CdFeO2 (P4/mmm)

CdFeO2 was derived from CdSnO2 (P4mm; itself made from SnO by substitution) by replacing Sn by Pb, then replacing Pb by Fe.

The geometry is from rev-vdW-DF2 (VASP, 520 eV cutoff) under symmetry constraints. Single-point runs followed with the hybrid HSE06 (VASP) and r2SCAN+rVV10 (VASP).

Computing times, on virtual CPUs of a shared server
Method | k-points | One run
rev-vdW-DF2 (VASP) | 8×8×9 | 92 s on 1 CPU
r2SCAN+rVV10 (VASP) | 8×8×9 | 11 min on 1 CPU
HSE06 (VASP) | 5×5×5 | 15 min on 6 CPUs
One run is the wall time to compute the 4-atom cell from scratch, at fixed geometry with those k-points, plus any analysis of its bands, orbitals and charges, which differs between methods.

A machine-learned potential finds that this structure, once disturbed, distorts and gains at least 57 meV per atom. The density of states is a broadened average over interpolated bands, and can be 20% or more from the value at the Fermi level itself. Bulk CdFeO2 was computed with parallel spins. At its relaxed geometry under rev-vdW-DF2, the lower of two antiparallel starts ends about 120 meV per magnetic atom higher, and no other order was tried.

The crystal is tetragonal (P4/mmm). Its primitive cell in fractional coordinates:
a, b, c = 3.86, 3.86, 3.154 Å; α, β, γ = 90°, 90°, 90°
O 0.5 0 0.875
O 0 0.5 0.875
Cd 0 0 0.3751
Fe 0.5 0.5 0.875

Formation energy (eV/atom): rev-vdW-DF2 gives −1.035
Spin moment per atom (μB): rev-vdW-DF2 gives 0.79, HSE06 gives 1.00, r2SCAN+rVV10 gives 0.95
Volume per atom (Å³): rev-vdW-DF2 gives 11.75
Bulk modulus (GPa): rev-vdW-DF2 gives 128
Density of states at E_F (states/eV per atom): rev-vdW-DF2 gives 0.56, r2SCAN+rVV10 gives 0.34
Shear modulus (GPa): rev-vdW-DF2 gives 45
Debye temperature from elasticity (K): rev-vdW-DF2 gives 371
Highest phonon at Γ (cm⁻¹): rev-vdW-DF2 gives 561

It has no band gap in rev-vdW-DF2, and the states at the Fermi level are mainly Fe d. Local-orbital LDA in the program SIESTA disagrees on the bulk modulus, giving 161 GPa.

At 0 K, rev-vdW-DF2 finds no imaginary vibration at the zone centre.